Relaxed structures: CuO

Biaxial strain was applied to CuO in the (100) plane. Positive strain is tensile. The atoms and the rest of the lattice relaxed, so that the only stress is the imposed one.

CuO (P42/mmc), +1.5% biaxial strain in the (100) plane, relaxed in PBEsol (GPAW):
{"group": "Pmmm", "cell": {"a": 2.859, "b": 2.949, "c": 5.202}, "sites": [["Cu", "1b", 0.5, 0, 0], ["Cu", "1g", 0, 0.5, 0.5], ["O", "2t", 0.5, 0.5, 0.2482]]}

CuO (P42/mmc), +3% biaxial strain in the (100) plane, relaxed in PBEsol (GPAW):
{"group": "Pmmm", "cell": {"a": 2.818, "b": 2.992, "c": 5.279}, "sites": [["Cu", "1b", 0.5, 0, 0], ["Cu", "1g", 0, 0.5, 0.5], ["O", "2t", 0.5, 0.5, 0.2468]]}

CuO (P42/mmc), +4.5% biaxial strain in the (100) plane, relaxed in PBEsol (GPAW):
{"group": "Pmmm", "cell": {"a": 2.78, "b": 3.036, "c": 5.356}, "sites": [["Cu", "1b", 0.5, 0, 0], ["Cu", "1g", 0, 0.5, 0.5], ["O", "2t", 0.5, 0.5, 0.2459]]}

CuO (P42/mmc), +4.5% biaxial strain in the (100) plane, other dimensions held, relaxed in PBEsol (GPAW):
{"group": "Pmmm", "cell": {"a": 2.905, "b": 3.036, "c": 5.356}, "sites": [["Cu", "1b", 0.5, 0, 0], ["Cu", "1g", 0, 0.5, 0.5], ["O", "2t", 0.5, 0.5, 0.2485]]}
